Relaxed structures: La6YSe8

In La6YSe8, every Y atom was replaced by In, Gd, Lu or Bi. Each began in the structure of La6YSe8, and the atoms and the lattice relaxed within its symmetry.

La6YSe8 (Fm-3m), relaxed in MS-PBEl (VASP):
{"group": "Fm-3m", "cell": {"a": 12.143}, "sites": [["La", "24d", 0, 0.25, 0.25], ["Se", "8c", 0.25, 0.25, 0.25], ["Se", "24e", 0, 0, 0.2408], ["Y", "4a", 0, 0, 0]]}

La6YSe8 (Fm-3m), relaxed in r2SCAN (our DFT code):
{"group": "Fm-3m", "cell": {"a": 12.146}, "sites": [["La", "24d", 0, 0.25, 0.25], ["Se", "8c", 0.25, 0.25, 0.25], ["Se", "24e", 0, 0, 0.2403], ["Y", "4a", 0, 0, 0]]}

La6YSe8 (Fm-3m), relaxed in HSE06 (our DFT code):
{"group": "Fm-3m", "cell": {"a": 12.098}, "sites": [["La", "24d", 0, 0.25, 0.25], ["Se", "8c", 0.25, 0.25, 0.25], ["Se", "24e", 0, 0, 0.2403], ["Y", "4a", 0, 0, 0]]}

La6YSe8 (Fm-3m), relaxed in LDA (CP2K):
{"group": "Fm-3m", "cell": {"a": 11.91}, "sites": [["La", "24d", 0, 0.25, 0.25], ["Se", "8c", 0.25, 0.25, 0.25], ["Se", "24e", 0, 0, 0.2415], ["Y", "4a", 0, 0, 0]]}

La6InSe8 (Fm-3m), relaxed in MS-PBEl (VASP):
{"group": "Fm-3m", "cell": {"a": 12.183}, "sites": [["In", "4a", 0, 0, 0], ["La", "24d", 0, 0.25, 0.25], ["Se", "8c", 0.25, 0.25, 0.25], ["Se", "24e", 0, 0, 0.2529]]}

La6InSe8 (Fm-3m), relaxed in r2SCAN (our DFT code):
{"group": "Fm-3m", "cell": {"a": 12.183}, "sites": [["In", "4a", 0, 0, 0], ["La", "24d", 0, 0.25, 0.25], ["Se", "8c", 0.25, 0.25, 0.25], ["Se", "24e", 0, 0, 0.2521]]}

La6InSe8 (Fm-3m), relaxed in HSE06 (our DFT code):
{"group": "Fm-3m", "cell": {"a": 12.144}, "sites": [["In", "4a", 0, 0, 0], ["La", "24d", 0, 0.25, 0.25], ["Se", "8c", 0.25, 0.25, 0.25], ["Se", "24e", 0, 0, 0.2538]]}

La6GdSe8 (Fm-3m), spin-polarized, relaxed in r2SCAN (our DFT code):
{"group": "Fm-3m", "cell": {"a": 12.154}, "sites": [["Gd", "4a", 0, 0, 0], ["La", "24d", 0, 0.25, 0.25], ["Se", "8c", 0.25, 0.25, 0.25], ["Se", "24e", 0, 0, 0.2424]]}

La6GdSe8 (Fm-3m), spin-polarized, relaxed in HSE06 (our DFT code):
{"group": "Fm-3m", "cell": {"a": 12.105}, "sites": [["Gd", "4a", 0, 0, 0], ["La", "24d", 0, 0.25, 0.25], ["Se", "8c", 0.25, 0.25, 0.25], ["Se", "24e", 0, 0, 0.2429]]}

La6LuSe8 (Fm-3m), relaxed in MS-PBEl (VASP):
{"group": "Fm-3m", "cell": {"a": 12.118}, "sites": [["La", "24d", 0, 0.25, 0.25], ["Lu", "4a", 0, 0, 0], ["Se", "8c", 0.25, 0.25, 0.25], ["Se", "24e", 0, 0, 0.2362]]}

La6LuSe8 (Fm-3m), relaxed in r2SCAN (our DFT code):
{"group": "Fm-3m", "cell": {"a": 12.13}, "sites": [["La", "24d", 0, 0.25, 0.25], ["Lu", "4a", 0, 0, 0], ["Se", "8c", 0.25, 0.25, 0.25], ["Se", "24e", 0, 0, 0.2359]]}

La6LuSe8 (Fm-3m), relaxed in HSE06 (our DFT code):
{"group": "Fm-3m", "cell": {"a": 12.086}, "sites": [["La", "24d", 0, 0.25, 0.25], ["Lu", "4a", 0, 0, 0], ["Se", "8c", 0.25, 0.25, 0.25], ["Se", "24e", 0, 0, 0.2369]]}

La6BiSe8 (Fm-3m), relaxed in MS-PBEl (VASP):
{"group": "Fm-3m", "cell": {"a": 12.183}, "sites": [["Bi", "4a", 0, 0, 0], ["La", "24d", 0, 0.25, 0.25], ["Se", "8c", 0.25, 0.25, 0.25], ["Se", "24e", 0, 0, 0.2438]]}

La6BiSe8 (Fm-3m), relaxed in r2SCAN (our DFT code):
{"group": "Fm-3m", "cell": {"a": 12.191}, "sites": [["Bi", "4a", 0, 0, 0], ["La", "24d", 0, 0.25, 0.25], ["Se", "8c", 0.25, 0.25, 0.25], ["Se", "24e", 0, 0, 0.2434]]}

La6BiSe8 (Fm-3m), relaxed in HSE06 (our DFT code):
{"group": "Fm-3m", "cell": {"a": 12.138}, "sites": [["Bi", "4a", 0, 0, 0], ["La", "24d", 0, 0.25, 0.25], ["Se", "8c", 0.25, 0.25, 0.25], ["Se", "24e", 0, 0, 0.2429]]}

La6BiSe8 (Fm-3m), relaxed in LDA (CP2K):
{"group": "Fm-3m", "cell": {"a": 11.96}, "sites": [["Bi", "4a", 0, 0, 0], ["La", "24d", 0, 0.25, 0.25], ["Se", "8c", 0.25, 0.25, 0.25], ["Se", "24e", 0, 0, 0.2462]]}
